Magnetic moments of TmCoO3 (Pnma)

The starting structure is Materials Project mp-561954.

VASP relaxed the atoms and the lattice in PBE+U, with PBE PAW potentials (O, Co, Tm_3), a 520 eV cutoff, Gaussian smearing of 0.05 eV, U = 3.32 eV on Co d and 4×3×5 k-points along the computed cell's own vectors. r2SCAN was run once at that geometry, with no U, from the same starting spins. The spins are collinear and spin–orbit coupling is left out, so no moment has an orbital part. An atom's moment is the part within a sphere round it, so the atoms' moments needn't add up to the cell's.

Computing times, on virtual CPUs of a shared server
Method | k-points | Work | Runs | Total CPU time
PBE+U (VASP) | 4×3×5 | 1 cell of 20 atoms, relaxed | 27 | 23 h
r2SCAN (VASP) | 4×3×5 | 1 cell of 20 atoms, fixed geometry | 1 | 22 min
A total includes any relaxation, mostly from another method's geometry, and further runs for band edges, spin states, other properties or references, whose cells and meshes can differ.

The 4f electrons of Tm are frozen in the core, as in Tm³⁺, so no computed moment includes theirs. By Hund's rules the free ion has 7 μB, from spin and orbit together, and a crystal's field can lower that. The PBE+U formation energy is against the pure elements, each relaxed by the same method but with no U on Co. It includes the fitted corrections of Wang et al. (2021) that the Materials Project uses: −0.687 eV for each O and −1.638 eV for each Co. In a test on known compounds, such values lay typically 0.05 eV per atom from measured enthalpies, and over 0.18 in one case of ten. It doesn't show whether the crystal is stable against other compounds.

The crystal is orthorhombic, Pnma (No. 62), with a = 5.452 Å, b = 7.339 Å, c = 5.099 Å. These and the sites are of the conventional cell, and the computed one has 20 atoms.

Element | Site | Position | Spin moment in PBE+U, without the 4f electrons of Tm (μB) | Spin moment in r2SCAN, without the 4f electrons of Tm (μB)
O | 4c | 0.4668, 1/4, 0.1084 | 0.00 | 0.00
O | 8d | 0.1965, 0.5536, 0.1895 | 0.00 | 0.00
Co | 4b | 0, 0, 1/2 | 0.00 | 0.00
Tm | 4c | 0.0769, 1/4, 0.9778 | 0.00 | 0.00

Property | Method and value
Net spin moment of the 20-atom cell, without the 4f electrons of Tm | PBE+U gives 0.00 μB, r2SCAN gives 0.01 μB
Formation energy | PBE+U gives −2.688 eV/atom
Volume | PBE+U gives 10.20 Å³ per atom

In PBE+U the state given has no atom with a moment of 0.1 μB or more, and a gap at the computed k-points. Its spins started with sizes of 0.6 μB on Co. The crystal was first relaxed from a start with parallel spins, and two other patterns of signs were then tried at that geometry. Both ended with much the same moments as the first. An order that wasn't tried may lie lower. The same was done from high starting moments on Co, which ended 18 meV per atom higher, with up to 3.0 μB on Co. The relaxation kept the symmetry of the atoms and their starting spins. Any distortions of under 0.02 Å were then averaged out.

The measured lattice constant a is 5.4135 Å (Alonso et al., 2006), while PBE+U gives 5.452 Å. The measured lattice constant b is 7.3282 Å (Alonso et al., 2006), while PBE+U gives 7.339 Å. The measured lattice constant c is 5.1049 Å (Alonso et al., 2006), while PBE+U gives 5.099 Å.